Relaxed structures: ScGaAl2O6

In ScGaAl2O6, every O atom was replaced by S or Se. Each began in the structure of ScGaAl2O6, and the atoms and the lattice relaxed within its symmetry.

ScGaAl2S6 (R3), relaxed in r2SCAN (VASP):
{"group": "R3", "cell": {"a": 6.183, "c": 16.699}, "sites": [["Al", "3a", 0, 0, 0.3479], ["Al", "3a", 0, 0, 0.8475], ["Ga", "3a", 0, 0, 0.6487], ["S", "9b", 0.0264, 0.3484, 0.9195], ["S", "9b", 0.0439, 0.6879, 0.416], ["Sc", "3a", 0, 0, 0.1492]]}

ScGaAl2S6 (R3), relaxed in PBEsol (VASP):
{"group": "R3", "cell": {"a": 6.159, "c": 16.593}, "sites": [["Al", "3a", 0, 0, 0.3477], ["Al", "3a", 0, 0, 0.8475], ["Ga", "3a", 0, 0, 0.6485], ["S", "9b", 0.0276, 0.3499, 0.9195], ["S", "9b", 0.0437, 0.687, 0.4164], ["Sc", "3a", 0, 0, 0.1487]]}

ScGaAl2Se6 (R3), relaxed in PBEsol (VASP):
{"group": "R3", "cell": {"a": 6.512, "c": 17.527}, "sites": [["Al", "3a", 0, 0, 0.1531], ["Al", "3a", 0, 0, 0.6523], ["Ga", "3a", 0, 0, 0.3504], ["Sc", "3a", 0, 0, 0.8495], ["Se", "9b", 0.0099, 0.3156, 0.7477], ["Se", "9b", 0.0159, 0.7067, 0.2505]]}
